Monoclinic Ca2USb2O10 from first principles

This crystal was built from Ba2UP2O10 (C2/m) by replacing Ba by Ca, then replacing P by Sb.

We optimised the atoms and lattice with plane-wave HSE06 in our DFT code, keeping the symmetry. For comparison we relaxed it with r2SCAN (our DFT code).

Computing times, on virtual CPUs of a shared AMD EPYC server
Method | k-points | One run
HSE06 (our DFT code) | 5×5×4 | 7.5 min on 4 CPUs
r2SCAN (our DFT code) | 5×5×4 | 62 s on 1 CPU
TASK (VASP) | 5×5×4 | not given
r2SCAN+D3(BJ) (our DFT code) | 5×5×4 | 1.7 min on 1 CPU
ωB97X (VASP) | 3×3×2 | not given
HSE06+BSE (VASP) | 5×5×4 | not given
One run is the wall time to compute the 15-atom cell from scratch, at fixed geometry with those k-points, plus any analysis of its bands, orbitals and charges, which differs between methods. The time of a method with +BSE in its name includes its semilocal bands and screening, but not the run whose gap it borrows.

An atom moved by 1.2 Å as the cell relaxed, so its bonds may not be those that it was built with. The cell's proportions changed by 78% as it relaxed. A machine-learned potential finds that this structure, once disturbed, distorts and gains at least 25 meV per atom. Spin-orbit coupling is left out of the properties listed below, though the crystal holds Sb. Spin-orbit coupling is left out of the properties listed below, though it is strong in a 5f shell. Spin-orbit coupling splits 5f bands by about 1 eV, so the gaps, masses and densities of states of a method without it are rough.

The crystal is monoclinic (C2/m). Its primitive cell in extended XYZ format, in Å:
15
Lattice="-2.8783 -0.1073 6.6784 2.8783 -0.1073 6.6784 0 5.5662 1.0452" pbc="T T T"
O 0 0.978 7.645
O 0 4.373 6.757
O -1.424 2.15 5.399
O 1.424 2.15 5.399
O 1.424 3.201 9.003
O -1.424 3.201 9.003
O 0 0.429 10.354
O 0 4.922 4.048
O 0 0.954 0.814
O 0 4.398 13.588
Sb 0 0.788 12.19
Sb 0 4.564 2.212
Ca 0 3.814 10.959
Ca 0 1.537 3.443
U 0 2.676 7.201

At 0 K, PBEsol in our DFT code finds it unstable, with imaginary vibration at the zone centre (down to 141i cm⁻¹).

Method | Band gap (eV) | Formation energy (eV/atom) | Volume per atom (Å³)
HSE06 | 4.24 | −2.309 | 14.31
r2SCAN | 2.48 | −2.411 | 14.03

In HSE06 the gap is indirect. ωB97X typically makes a semiconductor's gap 4.2 eV too wide. The hybrid ωB97X in the program VASP disagrees on the band gap, giving 9.47 eV.